Relaxed structures: NiC2N2S2

In NiC2N2S2, a fraction x of the S atoms was replaced by Se. Every composition used one cell of 7 atoms with 2 of these sites, and the atoms and the lattice relaxed.

NiC2N2S2 (C2/m), spin-polarized, relaxed in r2SCAN+rVV10 (VASP):
{"group": "C2/m", "cell": {"a": 10.39, "b": 3.603, "c": 6.044, "beta": 105.73}, "sites": [["C", "4i", 0.2373, 0, 0.7864], ["N", "4i", 0.1344, 0, 0.8302], ["Ni", "2a", 0, 0, 0], ["S", "4i", 0.1162, 0.5, 0.2661]]}

NiC2N2S2 (C2/m), spin-polarized, relaxed in rev-vdW-DF2 (VASP):
{"group": "C2/m", "cell": {"a": 10.377, "b": 3.613, "c": 5.986, "beta": 104.26}, "sites": [["C", "4i", 0.2396, 0, 0.7857], ["N", "4i", 0.136, 0, 0.8329], ["Ni", "2a", 0, 0, 0], ["S", "4i", 0.1122, 0.5, 0.2669]]}

NiC2N2S2 (C2/m), spin-polarized, relaxed in BEEF-vdW (VASP):
{"group": "C2/m", "cell": {"a": 10.494, "b": 3.739, "c": 6.271, "beta": 100.38}, "sites": [["C", "4i", 0.2474, 0, 0.795], ["N", "4i", 0.1429, 0, 0.8373], ["Ni", "2a", 0, 0, 0], ["S", "4i", 0.1043, 0.5, 0.2555]]}

NiC2N2S2 (C2/m), spin-polarized, relaxed in LDA (SIESTA):
{"group": "C2/m", "cell": {"a": 10.274, "b": 3.492, "c": 5.915, "beta": 108.61}, "sites": [["C", "4i", 0.2286, 0, 0.7834], ["N", "4i", 0.1241, 0, 0.8325], ["Ni", "2a", 0, 0, 0], ["S", "4i", 0.1223, 0.5, 0.2686]]}

NiC2N2SeS (Cm), spin-polarized, relaxed in rev-vdW-DF2 (VASP):
{"group": "Cm", "cell": {"a": 10.509, "b": 3.694, "c": 6.014, "beta": 100.76}, "sites": [["C", "2a", 0.2464, 0, 0.7892], ["C", "2a", 0.2598, 0.5, 0.2146], ["N", "2a", 0.1427, 0, 0.8372], ["N", "2a", 0.3599, 0.5, 0.1549], ["Ni", "2a", 0.4991, 0.5, 0.992], ["S", "2a", 0.394, 0, 0.7333], ["Se", "2a", 0.0981, 0.5, 0.2787]]}

NiC2N2SeS (Cm), spin-polarized, relaxed in BEEF-vdW (VASP):
{"group": "Cm", "cell": {"a": 10.642, "b": 3.824, "c": 6.396, "beta": 99.54}, "sites": [["C", "2a", 0.2481, 0, 0.7984], ["C", "2a", 0.2577, 0.5, 0.2039], ["N", "2a", 0.1447, 0, 0.8408], ["N", "2a", 0.3581, 0.5, 0.1516], ["Ni", "2a", 0.5, 0.5, 0.9943], ["S", "2a", 0.3942, 0, 0.7461], ["Se", "2a", 0.0973, 0.5, 0.2649]]}

NiC2N2SeS (Cm), spin-polarized, relaxed in LDA (SIESTA):
{"group": "Cm", "cell": {"a": 10.387, "b": 3.58, "c": 6.004, "beta": 106.89}, "sites": [["C", "2a", 0.2247, 0, 0.7819], ["C", "2a", 0.2682, 0.5, 0.2119], ["N", "2a", 0.1263, 0, 0.8466], ["N", "2a", 0.372, 0.5, 0.1624], ["Ni", "2a", 0.004, 0, 0.0139], ["S", "2a", 0.1201, 0.5, 0.2655], ["Se", "2a", 0.3847, 0, 0.7177]]}

NiC2N2Se2 (C2/m), spin-polarized, relaxed in rev-vdW-DF2 (VASP):
{"group": "C2/m", "cell": {"a": 10.649, "b": 3.775, "c": 6.101, "beta": 100.01}, "sites": [["C", "4i", 0.2413, 0, 0.7895], ["N", "4i", 0.1417, 0, 0.8472], ["Ni", "2a", 0, 0, 0], ["Se", "4i", 0.0989, 0.5, 0.2765]]}

NiC2N2Se2 (C2/m), spin-polarized, relaxed in BEEF-vdW (VASP):
{"group": "C2/m", "cell": {"a": 10.79, "b": 3.9, "c": 6.535, "beta": 99.11}, "sites": [["C", "4i", 0.2424, 0, 0.8001], ["N", "4i", 0.1428, 0, 0.8505], ["Ni", "2a", 0, 0, 0], ["Se", "4i", 0.0992, 0.5, 0.2614]]}

NiC2N2Se2 (C2/m), spin-polarized, relaxed in LDA (SIESTA):
{"group": "C2/m", "cell": {"a": 10.513, "b": 3.673, "c": 6.02, "beta": 104.56}, "sites": [["C", "4i", 0.2296, 0, 0.7854], ["N", "4i", 0.1308, 0, 0.8492], ["Ni", "2a", 0, 0, 0], ["Se", "4i", 0.1108, 0.5, 0.2807]]}
